Relaxed structures: Mg3Pd2In

In Mg3Pd2In, every Pd atom was replaced by Cu, Zn or Au. Each began in the structure of Mg3Pd2In, and the atoms and the lattice relaxed within its symmetry.

Mg3Pd2In (P4/mmm), relaxed in PBEsol (our DFT code):
{"group": "P4/mmm", "cell": {"a": 3.113, "c": 10.965}, "sites": [["In", "1d", 0.5, 0.5, 0.5], ["Mg", "1a", 0, 0, 0], ["Mg", "2g", 0, 0, 0.2939], ["Pd", "2h", 0.5, 0.5, 0.1493]]}

Mg3Pd2In (P4/mmm), relaxed in OFR2 (VASP):
{"group": "P4/mmm", "cell": {"a": 3.092, "c": 11.009}, "sites": [["In", "1d", 0.5, 0.5, 0.5], ["Mg", "1a", 0, 0, 0], ["Mg", "2g", 0, 0, 0.2944], ["Pd", "2h", 0.5, 0.5, 0.1492]]}

Mg3Cu2In (P4/mmm), relaxed in PBEsol (our DFT code):
{"group": "P4/mmm", "cell": {"a": 3.126, "c": 10.717}, "sites": [["Cu", "2h", 0.5, 0.5, 0.1411], ["In", "1d", 0.5, 0.5, 0.5], ["Mg", "1a", 0, 0, 0], ["Mg", "2g", 0, 0, 0.2897]]}

Mg3Cu2In (P4/mmm), relaxed in OFR2 (VASP):
{"group": "P4/mmm", "cell": {"a": 3.112, "c": 10.651}, "sites": [["Cu", "2h", 0.5, 0.5, 0.1417], ["In", "1d", 0.5, 0.5, 0.5], ["Mg", "1a", 0, 0, 0], ["Mg", "2g", 0, 0, 0.2903]]}

Mg3Zn2In (P4/mmm), relaxed in r2SCAN (our DFT code):
{"group": "P4/mmm", "cell": {"a": 3.192, "c": 11.318}, "sites": [["In", "1d", 0.5, 0.5, 0.5], ["Mg", "1a", 0, 0, 0], ["Mg", "2g", 0, 0, 0.3022], ["Zn", "2h", 0.5, 0.5, 0.1505]]}

Mg3Zn2In (P4/mmm), relaxed in PBEsol (our DFT code):
{"group": "P4/mmm", "cell": {"a": 3.181, "c": 11.313}, "sites": [["In", "1d", 0.5, 0.5, 0.5], ["Mg", "1a", 0, 0, 0], ["Mg", "2g", 0, 0, 0.3032], ["Zn", "2h", 0.5, 0.5, 0.151]]}

Mg3Zn2In (P4/mmm), relaxed in OFR2 (VASP):
{"group": "P4/mmm", "cell": {"a": 3.156, "c": 11.265}, "sites": [["In", "1d", 0.5, 0.5, 0.5], ["Mg", "1a", 0, 0, 0], ["Mg", "2g", 0, 0, 0.3019], ["Zn", "2h", 0.5, 0.5, 0.1502]]}

Mg3Au2In (P4/mmm), relaxed in PBEsol (our DFT code) (doubtful: two programs disagree under PBEsol):
{"group": "P4/mmm", "cell": {"a": 3.236, "c": 10.913}, "sites": [["Au", "2h", 0.5, 0.5, 0.1511], ["In", "1d", 0.5, 0.5, 0.5], ["Mg", "1a", 0, 0, 0], ["Mg", "2g", 0, 0, 0.2998]]}

Mg3Au2In (P4/mmm), relaxed in OFR2 (VASP):
{"group": "P4/mmm", "cell": {"a": 3.207, "c": 10.972}, "sites": [["Au", "2h", 0.5, 0.5, 0.1508], ["In", "1d", 0.5, 0.5, 0.5], ["Mg", "1a", 0, 0, 0], ["Mg", "2g", 0, 0, 0.3]]}

Mg3Cu2In (P4/mmm), held on the lattice of Mg3Pd2In, relaxed in r2SCAN (our DFT code):
{"group": "P4/mmm", "cell": {"a": 3.185, "c": 10.583}, "sites": [["Cu", "2h", 0.5, 0.5, 0.1409], ["In", "1d", 0.5, 0.5, 0.5], ["Mg", "1a", 0, 0, 0], ["Mg", "2g", 0, 0, 0.2901]]}

Mg3Cu2In (P4/mmm), held on the lattice of Mg3Pd2In, relaxed in PBEsol (our DFT code):
{"group": "P4/mmm", "cell": {"a": 3.111, "c": 10.974}, "sites": [["Cu", "2h", 0.5, 0.5, 0.1406], ["In", "1d", 0.5, 0.5, 0.5], ["Mg", "1a", 0, 0, 0], ["Mg", "2g", 0, 0, 0.2882]]}

Mg3Cu2In (P4/mmm), held on the lattice of Mg3Pd2In, relaxed in OFR2 (VASP):
{"group": "P4/mmm", "cell": {"a": 3.092, "c": 11.01}, "sites": [["Cu", "2h", 0.5, 0.5, 0.1408], ["In", "1d", 0.5, 0.5, 0.5], ["Mg", "1a", 0, 0, 0], ["Mg", "2g", 0, 0, 0.2883]]}
